Relaxed structures: Pd2CoSn4

Biaxial strain was applied to Pd2CoSn4 in the (001) plane. Positive strain is tensile. Indices refer to the conventional cell of the ordered crystal (C2/m). The atoms and the rest of the lattice relaxed, so that the only stress is the imposed one.

Pd2CoSn4 (C2/m), -3% biaxial strain in the (001) plane, relaxed in r2SCAN (VASP):
{"group": "C2/m", "cell": {"a": 12.784, "b": 3.57, "c": 6.753, "beta": 117.08}, "sites": [["Co", "2a", 0, 0, 0], ["Pd", "4i", 0.2465, 0.5, 0.7055], ["Sn", "4i", 0.0891, 0, 0.429], ["Sn", "4i", 0.1303, 0.5, 0.9564]]}

Pd2CoSn4 (C2/m), -3% biaxial strain in the (001) plane, relaxed in PBEsol (VASP):
{"group": "C2/m", "cell": {"a": 12.811, "b": 3.392, "c": 6.753, "beta": 116.02}, "sites": [["Co", "2a", 0, 0, 0], ["Pd", "4i", 0.2461, 0.5, 0.6971], ["Sn", "4i", 0.0856, 0, 0.4223], ["Sn", "4i", 0.1335, 0.5, 0.9541]]}

Pd2CoSn4 (C2/m), -1.5% biaxial strain in the (001) plane, relaxed in r2SCAN (VASP):
{"group": "C2/m", "cell": {"a": 12.981, "b": 3.625, "c": 6.649, "beta": 117.41}, "sites": [["Co", "2a", 0, 0, 0], ["Pd", "4i", 0.2479, 0.5, 0.7098], ["Sn", "4i", 0.0919, 0, 0.4358], ["Sn", "4i", 0.1276, 0.5, 0.9547]]}

Pd2CoSn4 (C2/m), -1.5% biaxial strain in the (001) plane, relaxed in PBEsol (VASP):
{"group": "C2/m", "cell": {"a": 13.009, "b": 3.445, "c": 6.666, "beta": 116.34}, "sites": [["Co", "2a", 0, 0, 0], ["Pd", "4i", 0.2469, 0.5, 0.6985], ["Sn", "4i", 0.0876, 0, 0.4274], ["Sn", "4i", 0.132, 0.5, 0.9536]]}

Pd2CoSn4 (C2/m), +1.5% biaxial strain in the (001) plane, relaxed in r2SCAN (VASP):
{"group": "C2/m", "cell": {"a": 13.374, "b": 3.735, "c": 6.432, "beta": 118.04}, "sites": [["Co", "2a", 0, 0, 0], ["Pd", "4i", 0.2497, 0, 0.278], ["Sn", "4i", 0.0982, 0, 0.4495], ["Sn", "4i", 0.1206, 0.5, 0.9504]]}

Pd2CoSn4 (C2/m), +1.5% biaxial strain in the (001) plane, relaxed in PBEsol (VASP):
{"group": "C2/m", "cell": {"a": 13.406, "b": 3.55, "c": 6.461, "beta": 116.96}, "sites": [["Co", "2a", 0, 0, 0], ["Pd", "4i", 0.2485, 0.5, 0.7033], ["Sn", "4i", 0.0925, 0, 0.4397], ["Sn", "4i", 0.1275, 0.5, 0.9524]]}

Pd2CoSn4 (C2/m), +3% biaxial strain in the (001) plane, relaxed in r2SCAN (VASP):
{"group": "C2/m", "cell": {"a": 13.429, "b": 3.79, "c": 6.34, "beta": 117.44}, "sites": [["Co", "2a", 0, 0, 0], ["Pd", "4i", 0.2479, 0, 0.237], ["Sn", "4i", 0.105, 0, 0.7529], ["Sn", "4i", 0.1134, 0.5, 0.2842]]}

Pd2CoSn4 (C2/m), +3% biaxial strain in the (001) plane, relaxed in PBEsol (VASP):
{"group": "C2/m", "cell": {"a": 13.605, "b": 3.602, "c": 6.368, "beta": 117.35}, "sites": [["Co", "2a", 0, 0, 0], ["Pd", "4i", 0.2493, 0.5, 0.7075], ["Sn", "4i", 0.0951, 0, 0.4457], ["Sn", "4i", 0.1246, 0.5, 0.9511]]}

Pd2CoSn4 (C2/m), +3% biaxial strain in the (001) plane, other dimensions held, relaxed in r2SCAN (VASP):
{"group": "C2/m", "cell": {"a": 13.573, "b": 3.79, "c": 6.573, "beta": 118.38}, "sites": [["Co", "2a", 0, 0, 0], ["Pd", "4i", 0.2498, 0, 0.2643], ["Sn", "4i", 0.1031, 0, 0.4491], ["Sn", "4i", 0.1176, 0.5, 0.9497]]}

Pd2CoSn4 (C2/m), +3% biaxial strain in the (001) plane, other dimensions held, relaxed in PBEsol (VASP):
{"group": "C2/m", "cell": {"a": 13.604, "b": 3.602, "c": 6.609, "beta": 117.29}, "sites": [["Co", "2a", 0, 0, 0], ["Pd", "4i", 0.2479, 0.5, 0.7064], ["Sn", "4i", 0.0941, 0, 0.4379], ["Sn", "4i", 0.1275, 0.5, 0.9552]]}
